Computed properties of W4NbMoC6 (Cm)

This crystal was modelled from W2MoC3 (Cm; itself made from WC by substitution) by replacing 50% of the Mo by Nb in an ordered pattern.

Method
We optimised the atoms and lattice with plane-wave r2SCAN in VASP, keeping the symmetry. For comparison we relaxed it with the machine-learned potential SevenNet-l3i5.

Computing times, on virtual CPUs of a shared server
Method | k-points | One run
r2SCAN (VASP) | 13×13×3 | not given
r2SCAN (GPAW) | 13×13×3 | 9.1 min on 8 CPUs
SCAN (VASP) | 13×13×3 | not given
SevenNet-l3i5 | n/a | under 1 s on 1 CPU
One run is the wall time to compute the 12-atom cell from scratch, at fixed geometry with those k-points, plus any analysis of its bands, orbitals and charges, which differs between methods.

The density of states is a broadened average over interpolated bands, and can be 20% or more from the value at the Fermi level itself. The formation energy's elemental references include diamond-cubic C.

Properties
Property | Method and value
Formation energy (eV/atom) | r2SCAN gives −0.219, SevenNet-l3i5 gives −0.188
Volume per atom (Å³) | r2SCAN gives 10.62, SevenNet-l3i5 gives 10.68
Bulk modulus (GPa) | SevenNet-l3i5 gives 342
Density of states within 0.4 eV of E_F (states/eV per atom) | r2SCAN gives 0.27

It has no band gap in r2SCAN.

Stability
At 0 K, SevenNet-l3i5 finds no imaginary vibration in a supercell of 48 atoms.

Structure
data_W4NbMoC6
_symmetry_space_group_name_H-M 'Cm'
_symmetry_Int_Tables_number 8
_cell_length_a 7.625
_cell_length_b 2.932
_cell_length_c 11.681
_cell_angle_alpha 90
_cell_angle_beta 102.63
_cell_angle_gamma 90
loop_
_atom_site_label
_atom_site_fract_x
_atom_site_fract_y
_atom_site_fract_z
C1 0.7211 0 0.0274
C2 0.0562 0 0.1927
C3 0.3855 0 0.3547
C4 0.7265 0 0.5297
C5 0.0566 0 0.699
C6 0.3879 0 0.8632
Nb1 0.0008 0 0.501
Mo1 0.3325 0 0.6683
W1 0.999 0 0
W2 0.3335 0 0.1654
W3 0.669 0 0.3307
W4 0.6646 0 0.8346